Monoclinic Hf4Ti2C3N3 from first principles

The starting structure is that of HfN (Fm-3m), with 1/2 of the N replaced by C and 1/3 of the Hf replaced by Ti in one ordered arrangement.

Method
Structure relaxed by PBE in the program Quantum ESPRESSO. Relaxed separately: the machine-learned potential PET-OMAD-S.

Computing times, on virtual CPUs of a shared server
Method | k-points | One run
PBE (Quantum ESPRESSO) | 6×11×4 | 3 min on 8 CPUs
TPSS (VASP) | 6×11×4 | not given
PET-OMAD-S | n/a | under 1 s on 1 CPU
One run is the wall time to compute the 12-atom cell from scratch, at fixed geometry with those k-points, plus any analysis of its bands, orbitals and charges, which differs between methods.

The density of states is a broadened average over interpolated bands, and can be 20% or more from the value at the Fermi level itself. The formation energy's elemental references include diamond-cubic C. The k-mesh alone can make changes of about 3% in the density of states, so its trend here is hardly resolved.

Structure
The crystal is monoclinic (Pm). Its primitive cell in POSCAR format:
Hf4Ti2C3N3
1.0
-0.0037 0 -5.5247
0 3.1977 0
7.8021 0 -0.0038
C N Ti Hf
3 3 2 4
Direct
0.6714 0 0.1709
0.1609 0.5 0.1676
0.5118 0.5 0.5067
0.9919 0 0.505
0.8315 0.5 0.8274
0.3344 0 0.8277
0.8291 0.5 0.3331
0.6686 0 0.6534
0.9969 0 0.0053
0.503 0.5 0.0029
0.3346 0 0.3365
0.166 0.5 0.6634

Stability
At 0 K, PET-OMAD-S finds no imaginary vibration in a supercell of 48 atoms.

Properties
Property | PBE | PET-OMAD-S
Formation energy (eV/atom) | −1.367 | −1.501
Volume per atom (Å³) | 11.49 | 11.13
Bulk modulus (GPa) | n/a | 240
Density of states within 0.4 eV of E_F (states/eV per atom) | 0.27 | n/a

It has no band gap in PBE, and the states at the Fermi level are mainly Ti d and Hf d.